Relaxed structures: RbNaIrF6

In RbNaIrF6, every Ir atom was replaced by Mo, Ru or Rh. Each began in the structure of RbNaIrF6, and the atoms and the lattice relaxed within its symmetry.

RbNaIrF6 (P312), spin-polarized, relaxed in vdW-DF2 (VASP):
{"group": "P312", "cell": {"a": 5.807, "c": 5.883}, "sites": [["F", "6l", 0.3871, 0.0407, 0.692], ["Ir", "1f", "2/3", "1/3", 0.5], ["Na", "1d", "1/3", "2/3", 0.5], ["Rb", "1a", 0, 0, 0]]}

RbNaIrF6 (P312), spin-polarized, relaxed in HSE06 (our DFT code):
{"group": "P312", "cell": {"a": 5.758, "c": 5.923}, "sites": [["F", "6l", 0.3934, 0.0518, 0.6851], ["Ir", "1f", "2/3", "1/3", 0.5], ["Na", "1d", "1/3", "2/3", 0.5], ["Rb", "1a", 0, 0, 0]]}

RbNaIrF6 (P312), spin-polarized, relaxed in HISS (our DFT code):
{"group": "P312", "cell": {"a": 5.743, "c": 5.89}, "sites": [["F", "6l", 0.3938, 0.0522, 0.6852], ["Ir", "1f", "2/3", "1/3", 0.5], ["Na", "1d", "1/3", "2/3", 0.5], ["Rb", "1a", 0, 0, 0]]}

RbNaIrF6 (P312), spin-polarized, relaxed in LDA (SIESTA):
{"group": "P312", "cell": {"a": 5.59, "c": 5.656}, "sites": [["F", "6l", 0.3861, 0.043, 0.6922], ["Ir", "1f", "2/3", "1/3", 0.5], ["Na", "1d", "1/3", "2/3", 0.5], ["Rb", "1a", 0, 0, 0]]}

RbNaMoF6 (P312), spin-polarized, relaxed in vdW-DF2 (VASP):
{"group": "P312", "cell": {"a": 5.882, "c": 5.744}, "sites": [["F", "6l", 0.3928, 0.0389, 0.6938], ["Mo", "1f", "2/3", "1/3", 0.5], ["Na", "1d", "1/3", "2/3", 0.5], ["Rb", "1a", 0, 0, 0]]}

RbNaMoF6 (P312), spin-polarized, relaxed in r2SCAN (our DFT code):
{"group": "P312", "cell": {"a": 5.778, "c": 5.788}, "sites": [["F", "6l", 0.3929, 0.0416, 0.6878], ["Mo", "1f", "2/3", "1/3", 0.5], ["Na", "1d", "1/3", "2/3", 0.5], ["Rb", "1a", 0, 0, 0]]}

RbNaMoF6 (P312), spin-polarized, relaxed in LDA (SIESTA):
{"group": "P312", "cell": {"a": 5.672, "c": 5.539}, "sites": [["F", "6l", 0.3912, 0.0396, 0.6967], ["Mo", "1f", "2/3", "1/3", 0.5], ["Na", "1d", "1/3", "2/3", 0.5], ["Rb", "1a", 0, 0, 0]]}

RbNaRuF6 (P312), spin-polarized, relaxed in vdW-DF2 (VASP):
{"group": "P312", "cell": {"a": 5.787, "c": 5.854}, "sites": [["F", "6l", 0.3917, 0.0438, 0.6914], ["Na", "1d", "1/3", "2/3", 0.5], ["Rb", "1a", 0, 0, 0], ["Ru", "1f", "2/3", "1/3", 0.5]]}

RbNaRuF6 (P312), spin-polarized, relaxed in r2SCAN (our DFT code):
{"group": "P312", "cell": {"a": 5.672, "c": 5.901}, "sites": [["F", "6l", 0.3925, 0.0485, 0.686], ["Na", "1d", "1/3", "2/3", 0.5], ["Rb", "1a", 0, 0, 0], ["Ru", "1f", "2/3", "1/3", 0.5]]}

RbNaRuF6 (P312), spin-polarized, relaxed in LDA (SIESTA):
{"group": "P312", "cell": {"a": 5.582, "c": 5.635}, "sites": [["F", "6l", 0.3898, 0.0447, 0.6924], ["Na", "1d", "1/3", "2/3", 0.5], ["Rb", "1a", 0, 0, 0], ["Ru", "1f", "2/3", "1/3", 0.5]]}

RbNaRhF6 (P312), spin-polarized, relaxed in vdW-DF2 (VASP):
{"group": "P312", "cell": {"a": 5.765, "c": 5.877}, "sites": [["F", "6l", 0.3907, 0.0444, 0.6908], ["Na", "1d", "1/3", "2/3", 0.5], ["Rb", "1a", 0, 0, 0], ["Rh", "1f", "2/3", "1/3", 0.5]]}

RbNaRhF6 (P312), spin-polarized, relaxed in r2SCAN (our DFT code):
{"group": "P312", "cell": {"a": 5.657, "c": 5.903}, "sites": [["F", "6l", 0.3918, 0.0501, 0.6851], ["Na", "1d", "1/3", "2/3", 0.5], ["Rb", "1a", 0, 0, 0], ["Rh", "1f", "2/3", "1/3", 0.5]]}

RbNaRhF6 (P312), spin-polarized, relaxed in HSE06 (our DFT code):
{"group": "P312", "cell": {"a": 5.723, "c": 5.903}, "sites": [["F", "6l", 0.3967, 0.055, 0.6837], ["Na", "1d", "1/3", "2/3", 0.5], ["Rb", "1a", 0, 0, 0], ["Rh", "1f", "2/3", "1/3", 0.5]]}

RbNaRhF6 (P312), spin-polarized, relaxed in HISS (our DFT code):
{"group": "P312", "cell": {"a": 5.708, "c": 5.868}, "sites": [["F", "6l", 0.3971, 0.0557, 0.6836], ["Na", "1d", "1/3", "2/3", 0.5], ["Rb", "1a", 0, 0, 0], ["Rh", "1f", "2/3", "1/3", 0.5]]}

RbNaRhF6 (P312), spin-polarized, relaxed in LDA (SIESTA):
{"group": "P312", "cell": {"a": 5.552, "c": 5.658}, "sites": [["F", "6l", 0.3891, 0.0457, 0.6915], ["Na", "1d", "1/3", "2/3", 0.5], ["Rb", "1a", 0, 0, 0], ["Rh", "1f", "2/3", "1/3", 0.5]]}
